Trigonal Na2ThP2 from first principles

The starting structure is a calculated one from the Open Quantum Materials Database.

How was it computed?
We optimised the atoms and lattice with plane-wave r2SCAN in our DFT code, keeping the symmetry. We then ran the hybrid HSE06 (our DFT code) on the result. For comparison we relaxed it with PBEsol (our DFT code) and LDA+SOC (VASP).

Computing times, on virtual CPUs of a shared AMD EPYC server
Method | k-points | One run
r2SCAN (our DFT code) | 6×6×3 | 23 s on 1 CPU
PBEsol (our DFT code) | 6×6×3 | 9.5 s on 1 CPU
LDA+SOC (VASP) | 6×6×3 | not given
r2SCAN+SOC (our DFT code) | 6×6×3 | 38 s on 1 CPU
HSE06 (our DFT code) | 4×4×2 | 27 s on 1 CPU
RS-DDH (VASP) | 4×4×2 | not given
One run is the wall time to compute the 5-atom cell from scratch, at fixed geometry with those k-points, plus any analysis of its bands, orbitals and charges, which differs between methods. One run of RS-DDH (VASP) leaves out the run for its permittivity.

The formation energy's elemental references include orthorhombic P.

Where are the atoms?
data_Na2ThP2
_symmetry_space_group_name_H-M 'P-3m1'
_symmetry_Int_Tables_number 164
_cell_length_a 4.386
_cell_length_b 4.386
_cell_length_c 7.377
_cell_angle_alpha 90
_cell_angle_beta 90
_cell_angle_gamma 120
loop_
_atom_site_label
_atom_site_fract_x
_atom_site_fract_y
_atom_site_fract_z
Na1 0.3333 0.6667 0.3787
P1 0.6667 0.3333 0.2055
Th1 0 0 0

Th has 6 P at 2.95 Å.

What does the calculation predict?
Band gap (eV): r2SCAN gives 1.73, HSE06 gives 1.98, PBEsol gives 1.33, LDA+SOC gives 1.31
Formation energy (eV/atom): r2SCAN gives −1.051, PBEsol gives −0.836, LDA+SOC gives −0.838
Volume per atom (Å³): r2SCAN gives 24.58, PBEsol gives 24.02, LDA+SOC gives 23.32
Mean static permittivity: r2SCAN gives 20.2, PBEsol gives 21.5
Bulk modulus (GPa): PBEsol gives 50
Harmonic-mean electron mass (m_e): r2SCAN gives 0.659, PBEsol gives 0.555, LDA+SOC gives 0.562
Mean electronic permittivity: r2SCAN gives 8.10, PBEsol gives 9.73

In r2SCAN the gap is indirect; the valence edge is mainly P p.

What is known of its stability?
At 0 K, r2SCAN finds no imaginary vibration at the zone centre.